Relaxed structures: Hf2ZrN2

In Hf2ZrN2, every Zr atom was replaced by Ti or Nb. Each began in the structure of Hf2ZrN2, and the atoms and the lattice relaxed within its symmetry.

Hf2NbN2 (R3m), relaxed in PBE (Quantum ESPRESSO):
{"group": "R3m", "cell": {"a": 3.184, "c": 22.988}, "sites": [["Hf", "3a", 0, 0, 0.7807], ["Hf", "3a", 0, 0, 0.9989], ["N", "3a", 0, 0, 0.3892], ["N", "3a", 0, 0, 0.6093], ["Nb", "3a", 0, 0, 0.2219]]}

Hf2NbN2 (R3m), held on the lattice of Hf2ZrN2, relaxed in PBE (Quantum ESPRESSO):
{"group": "R3m", "cell": {"a": 3.237, "c": 23.502}, "sites": [["Hf", "3a", 0, 0, 0.78], ["Hf", "3a", 0, 0, 0.9988], ["N", "3a", 0, 0, 0.3886], ["N", "3a", 0, 0, 0.6099], ["Nb", "3a", 0, 0, 0.2227]]}
